Computed properties of BaLu2ZnSe5 (I4/mcm)

BaLu2ZnSe5 was built from BaLa2ZnS5 (I4/mcm) by replacing S by Se, then replacing La by Lu.

How was it computed?
We optimised the atoms and lattice with plane-wave HSE06 in our DFT code, keeping the symmetry. We then ran r2SCAN+D4+SOC (our DFT code) on the result. For comparison we relaxed it with r2SCAN (our DFT code).

Computing times, on virtual CPUs of a shared Intel Xeon server
Method | k-points | One run
HSE06 (our DFT code) | 4×4×4 | 2.3 min on 8 CPUs
HSE06 (VASP) | 2×2×2 | not given
r2SCAN (our DFT code) | 4×4×4 | 2.5 min on 2 CPUs
r2SCAN+D4+SOC (our DFT code) | 4×4×4 | 1.7 min on 8 CPUs
TASK (GPAW) | 4×4×4 | not given
HISS (our DFT code) | 2×2×2 | 1.9 min on 2 CPUs
One run is the wall time to compute the 18-atom cell from scratch, at fixed geometry with those k-points, plus any analysis of its bands, orbitals and charges, which differs between methods. Semilocal runs correct the energies, forces and stresses of HSE06 (VASP) for a coarse k-mesh, and a single run's time leaves them out.

Where are the atoms?
The crystal is tetragonal (I4/mcm). Its primitive cell in extended XYZ format, in Å:
18
Lattice="-3.9726 3.9726 7.0329 3.9726 -3.9726 7.0329 3.9726 3.9726 -7.0329" pbc="T T T"
Se 0 0 0
Se 0 0 7.033
Se 5.162 1.19 -1.797
Se -1.19 2.783 8.83
Se 2.783 1.19 5.236
Se 1.19 2.783 1.797
Se -1.19 2.783 5.236
Se 5.162 1.19 1.797
Se 1.19 2.783 -1.797
Se 2.783 1.19 8.83
Zn 0 3.973 3.516
Zn 3.973 0 3.516
Ba 0 0 3.516
Ba 0 0 10.549
Lu 1.247 5.219 0
Lu 2.726 -1.247 7.033
Lu 2.726 1.247 0
Lu 1.247 2.726 7.033

What does the calculation predict?
Band gap (eV): HSE06 gives 1.43, r2SCAN gives 1.00, r2SCAN+D4+SOC gives 0.99
Formation energy (eV/atom): HSE06 gives −1.741, r2SCAN gives −1.775
Volume per atom (Å³): HSE06 gives 24.66, r2SCAN gives 24.53
Harmonic-mean hole mass (m_e): r2SCAN gives 0.57

In HSE06 the gap is direct; the valence edge is mainly Se p; the conduction edge is mainly Lu d. PBEsol in our DFT code disagrees on the band gap, giving 0.43 eV. Local-orbital PBEsol in the program SIESTA disagrees on the band gap, giving 0.50 eV.

What is known of its stability?
At 0 K, PBEsol in our DFT code finds no imaginary vibration at the zone centre.